Relaxed structures: BaGdSi4

Biaxial strain was applied to BaGdSi4 in the (010) plane. Positive strain is tensile. Indices refer to the conventional cell of the ordered crystal (Immm). The atoms and the rest of the lattice relaxed, so that the only stress is the imposed one.

BaGdSi4 (Immm), -1% biaxial strain in the (010) plane, spin-polarized, relaxed in PBEsol (VASP):
{"group": "Immm", "cell": {"a": 3.871, "b": 7.467, "c": 8.923}, "sites": [["Ba", "2c", 0, 0, 0.5], ["Gd", "2a", 0, 0, 0], ["Si", "8l", 0, 0.3388, 0.2687]]}

BaGdSi4 (Immm), +1% biaxial strain in the (010) plane, spin-polarized, relaxed in PBEsol (VASP):
{"group": "Immm", "cell": {"a": 3.949, "b": 7.35, "c": 9.104}, "sites": [["Ba", "2c", 0, 0, 0.5], ["Gd", "2a", 0, 0, 0], ["Si", "8l", 0, 0.3381, 0.2677]]}

BaGdSi4 (Immm), +2% biaxial strain in the (010) plane, spin-polarized, relaxed in PBEsol (VASP):
{"group": "Immm", "cell": {"a": 3.988, "b": 7.287, "c": 9.194}, "sites": [["Ba", "2c", 0, 0, 0.5], ["Gd", "2a", 0, 0, 0], ["Si", "8l", 0, 0.3376, 0.2672]]}

BaGdSi4 (Immm), +2% biaxial strain in the (010) plane, other dimensions held, spin-polarized, relaxed in PBEsol (VASP):
{"group": "Immm", "cell": {"a": 3.988, "b": 7.407, "c": 9.194}, "sites": [["Ba", "2c", 0, 0, 0.5], ["Gd", "2a", 0, 0, 0], ["Si", "8l", 0, 0.3381, 0.2675]]}
